Relaxed structures: Ge2MnTe4

In Ge2MnTe4, every Ge atom was replaced by Sn or Pb. Each began in the structure of Ge2MnTe4, and the atoms and the lattice relaxed within its symmetry.

Sn2MnTe4 (R-3m), spin-polarized, relaxed in rev-vdW-DF2 (VASP):
{"group": "R-3m", "cell": {"a": 4.13, "c": 42.534}, "sites": [["Mn", "3a", 0, 0, 0], ["Sn", "6c", 0, 0, 0.2433], ["Te", "6c", 0, 0, 0.1303], ["Te", "6c", 0, 0, 0.3674]]}

Pb2MnTe4 (R-3m), spin-polarized, relaxed in rev-vdW-DF2 (VASP):
{"group": "R-3m", "cell": {"a": 4.178, "c": 43.422}, "sites": [["Mn", "3a", 0, 0, 0], ["Pb", "6c", 0, 0, 0.2417], ["Te", "6c", 0, 0, 0.1328], ["Te", "6c", 0, 0, 0.3659]]}

Sn2MnTe4 (R-3m), held on the lattice of Ge2MnTe4, spin-polarized, relaxed in r2SCAN+rVV10 (VASP):
{"group": "R-3m", "cell": {"a": 3.997, "c": 41.356}, "sites": [["Mn", "3a", 0, 0, 0], ["Sn", "6c", 0, 0, 0.2432], ["Te", "6c", 0, 0, 0.1316], ["Te", "6c", 0, 0, 0.3705]]}

Sn2MnTe4 (R-3m), held on the lattice of Ge2MnTe4, spin-polarized, relaxed in rev-vdW-DF2 (VASP):
{"group": "R-3m", "cell": {"a": 3.971, "c": 41.538}, "sites": [["Mn", "3a", 0, 0, 0], ["Sn", "6c", 0, 0, 0.2425], ["Te", "6c", 0, 0, 0.1332], ["Te", "6c", 0, 0, 0.3686]]}
